Relaxed structures: PrFe2Ge2

Shear strain was applied to PrFe2Ge2 between [100] and [001]. The strain is the decrease of the right angle between them, in hundredths of a radian. Only the atoms relaxed in the strained cells.

PrFe2Ge2 (I4/mmm), spin-polarized, relaxed in PBEsol (VASP):
{"group": "I4/mmm", "cell": {"a": 4.032, "c": 9.757}, "sites": [["Fe", "4d", 0, 0.5, 0.25], ["Ge", "4e", 0, 0, 0.3659], ["Pr", "2a", 0, 0, 0]]}

PrFe2Ge2 (I4/mmm), +1.12% shear strain between [100] and [001], spin-polarized, relaxed in PBEsol (VASP):
{"group": "C2/m", "cell": {"a": 10.516, "b": 4.032, "c": 4.032, "beta": 111.9}, "sites": [["Fe", "4i", 0.25, 0, 0.7519], ["Ge", "4i", 0.1341, 0.5, 0.6343], ["Pr", "2a", 0, 0, 0]]}

PrFe2Ge2 (I4/mmm), +2.25% shear strain between [100] and [001], spin-polarized, relaxed in PBEsol (VASP):
{"group": "C2/m", "cell": {"a": 10.474, "b": 4.032, "c": 4.033, "beta": 111.35}, "sites": [["Fe", "4i", 0.25, 0, 0.7538], ["Ge", "4i", 0.1341, 0.5, 0.6345], ["Pr", "2a", 0, 0, 0]]}

PrFe2Ge2 (I4/mmm), +3.38% shear strain between [100] and [001], spin-polarized, relaxed in PBEsol (VASP):
{"group": "C2/m", "cell": {"a": 10.433, "b": 4.032, "c": 4.033, "beta": 110.79}, "sites": [["Fe", "4i", 0.2499, 0, 0.7557], ["Ge", "4i", 0.134, 0.5, 0.6348], ["Pr", "2a", 0, 0, 0]]}
